Relaxed structures: Sc5Co4Cu

In Sc5Co4Cu, every Co atom was replaced by Mn, Fe or Rh. Each began in the structure of Sc5Co4Cu, and the atoms and the lattice relaxed within its symmetry.

Sc5Co4Cu (P4/mmm), relaxed in PBEsol (GPAW):
{"group": "P4/mmm", "cell": {"a": 3.065, "c": 15.899}, "sites": [["Co", "2h", 0.5, 0.5, 0.0975], ["Co", "2h", 0.5, 0.5, 0.2939], ["Cu", "1d", 0.5, 0.5, 0.5], ["Sc", "1a", 0, 0, 0], ["Sc", "2g", 0, 0, 0.1944], ["Sc", "2g", 0, 0, 0.3894]]}

Sc5Co4Cu (P4/mmm), relaxed in SG4 (VASP):
{"group": "P4/mmm", "cell": {"a": 3.073, "c": 15.931}, "sites": [["Co", "2h", 0.5, 0.5, 0.0975], ["Co", "2h", 0.5, 0.5, 0.2938], ["Cu", "1d", 0.5, 0.5, 0.5], ["Sc", "1a", 0, 0, 0], ["Sc", "2g", 0, 0, 0.1943], ["Sc", "2g", 0, 0, 0.3894]]}

Sc5Rh4Cu (P4/mmm), relaxed in SG4 (VASP):
{"group": "P4/mmm", "cell": {"a": 3.176, "c": 16.232}, "sites": [["Cu", "1d", 0.5, 0.5, 0.5], ["Rh", "2h", 0.5, 0.5, 0.0992], ["Rh", "2h", 0.5, 0.5, 0.2984], ["Sc", "1a", 0, 0, 0], ["Sc", "2g", 0, 0, 0.1985], ["Sc", "2g", 0, 0, 0.3978]]}

Sc5Rh4Cu (P4/mmm), held on the lattice of Sc5Co4Cu, relaxed in PBEsol (GPAW):
{"group": "P4/mmm", "cell": {"a": 3.065, "c": 15.899}, "sites": [["Cu", "1d", 0.5, 0.5, 0.5], ["Rh", "2h", 0.5, 0.5, 0.0999], ["Rh", "2h", 0.5, 0.5, 0.3001], ["Sc", "1a", 0, 0, 0], ["Sc", "2g", 0, 0, 0.2], ["Sc", "2g", 0, 0, 0.4004]]}
